Relaxed structures: SiGe

One point defect at a time was put into SiGe: Ge vacancy; H interstitial. The perfect cell has 52 atoms. Its lattice was held, and the atoms relaxed.

A neutral Ge vacancy in SiGe (R-3m), 52-atom cell, spin-polarized, relaxed in PBE (GPAW):
{"group": "R3", "cell": {"a": 14.316, "c": 19.418}, "sites": [["Ge", "3a", 0, 0, 0.0691], ["Ge", "9b", 0.0247, 0.5877, 0.7159], ["Ge", "9b", 0.0299, 0.5897, 0.8454], ["Ge", "9b", 0.0511, 0.1789, 0.3836], ["Ge", "9b", 0.0529, 0.1799, 0.5122], ["Ge", "9b", 0.1029, 0.3594, 0.7183], ["Ge", "9b", 0.1081, 0.3637, 0.8475], ["Ge", "9b", 0.1798, 0.1273, 0.8468], ["Ge", "9b", 0.1798, 0.1282, 0.7178], ["Si", "3a", 0, 0, 0.5543], ["Si", "3a", 0, 0, 0.6764], ["Si", "9b", 0.0252, 0.5922, 0.2211], ["Si", "9b", 0.0252, 0.5901, 0.343], ["Si", "9b", 0.0499, 0.1748, 0.0125], ["Si", "9b", 0.0526, 0.1792, 0.8904], ["Si", "9b", 0.1014, 0.3592, 0.2208], ["Si", "9b", 0.102, 0.3589, 0.3428], ["Si", "9b", 0.1605, 0.1151, 0.2165], ["Si", "9b", 0.1765, 0.1264, 0.339]]}

A neutral H interstitial in SiGe (R-3m), 52-atom cell, relaxed in PBE (GPAW):
53
Lattice="-1.9853 -8.0236 -6.4726 -5.956 5.7312 -6.4726 7.9413 2.2925 -6.4726" pbc="T T T"
Si 0.026 0.001 -18.248
Ge 0.385 2.516 -15.094
Ge -2.008 -1.228 -14.948
Ge 1.983 -1.146 -14.945
H -1.019 1.689 -14.586
Si -3.99 -2.322 -14.125
Si 0.011 -2.289 -14.12
Si 3.968 -2.281 -14.132
Si 2.086 1.124 -14.096
Si 0.054 4.69 -14.113
Si -2.316 0.952 -13.989
Si -3.951 -2.285 -11.774
Si 0.017 -2.287 -11.77
Si 3.984 -2.264 -11.782
Si 1.997 1.165 -11.753
Si 0.027 4.592 -11.764
Si -1.988 1.141 -11.694
Ge 6.004 -3.407 -11.068
Ge -5.933 -3.431 -10.966
Ge -1.969 -3.43 -10.967
Ge 2.014 -3.431 -10.986
Ge 0.025 -0.002 -10.958
Ge 3.991 0.019 -10.968
Ge -1.972 3.457 -10.964
Ge 2.011 3.456 -10.957
Ge 0.011 6.893 -10.975
Ge -3.973 -0.006 -10.937
Ge 0.02 -6.856 -8.469
Ge -1.996 -3.429 -8.47
Ge 1.929 -3.399 -8.494
Ge 0.037 0.007 -8.46
Ge 3.993 0.018 -8.472
Ge -1.975 3.421 -8.463
Ge 2.002 3.446 -8.459
Ge -5.897 3.491 -8.47
Ge 5.969 3.453 -8.465
Ge -3.918 0.004 -8.439
Si -0.008 -4.562 -7.682
Si -1.94 -1.143 -7.653
Si 0.021 2.297 -7.656
Si 3.989 2.305 -7.658
Si 2.023 -1.129 -7.648
Si -3.953 2.293 -7.647
Si 0.054 -4.551 -5.338
Si -1.966 -1.13 -5.302
Si 2.005 -1.128 -5.299
Si -3.948 2.301 -5.297
Si 0.017 2.304 -5.303
Si 3.984 2.301 -5.308
Ge 0.02 -2.272 -4.497
Ge -1.964 1.159 -4.492
Ge 2.001 1.162 -4.495
Si 0.024 0.041 -1.185
